Relaxed structures: FeIr3

Films of FeIr3 with (111) faces were cut to different thicknesses. Each has the bulk's composition, and bare surfaces. The in-plane lattice was held at the bulk's, and all atoms relaxed.

The (111) surface of FeIr3 (Pm-3m), 4.3 Å film, relaxed in PBEsol (GPAW) (doubtful):
8
Lattice="5.2956 0 0 -2.6478 4.5861 0 0 0 15.1627" pbc="T T F"
Ir 0 1.554 6.54
Ir -1.302 3.809 6.54
Ir 1.302 3.809 6.54
Fe 2.648 1.529 6.618
Fe 0 3.057 8.545
Ir 1.346 0.777 8.623
Ir 3.95 0.777 8.623
Ir 2.648 3.032 8.623

The (111) surface of FeIr3 (Pm-3m), 6.5 Å film, relaxed in PBEsol (GPAW) (doubtful):
12
Lattice="5.2956 0 0 -2.6478 4.5861 0 0 0 17.3254" pbc="T T F"
Ir 0 1.548 6.553
Fe 2.648 1.529 6.617
Ir -1.307 3.812 6.553
Ir 1.307 3.812 6.553
Ir 1.324 0.764 8.663
Ir 3.972 0.764 8.663
Fe 0 3.057 8.663
Ir 2.648 3.057 8.663
Fe 0 0 10.709
Ir -1.307 2.303 10.773
Ir 1.307 2.303 10.773
Ir 0 4.567 10.773

The (111) surface of FeIr3 (Pm-3m), 8.7 Å film, relaxed in PBEsol (GPAW) (doubtful):
16
Lattice="5.2956 0 0 -2.6478 4.5861 0 0 0 19.488" pbc="T T F"
Ir 0 1.546 6.538
Ir -1.309 3.813 6.538
Ir 1.309 3.813 6.538
Fe 2.648 1.529 6.632
Fe 0 3.057 8.635
Ir 1.322 0.763 8.674
Ir 3.974 0.763 8.674
Ir 2.648 3.06 8.674
Ir -1.322 2.294 10.814
Ir 1.322 2.294 10.814
Ir 0 4.583 10.814
Fe 0 0 10.853
Fe 2.648 1.529 12.856
Ir 0 1.512 12.95
Ir -1.339 3.83 12.95
Ir 1.339 3.83 12.95
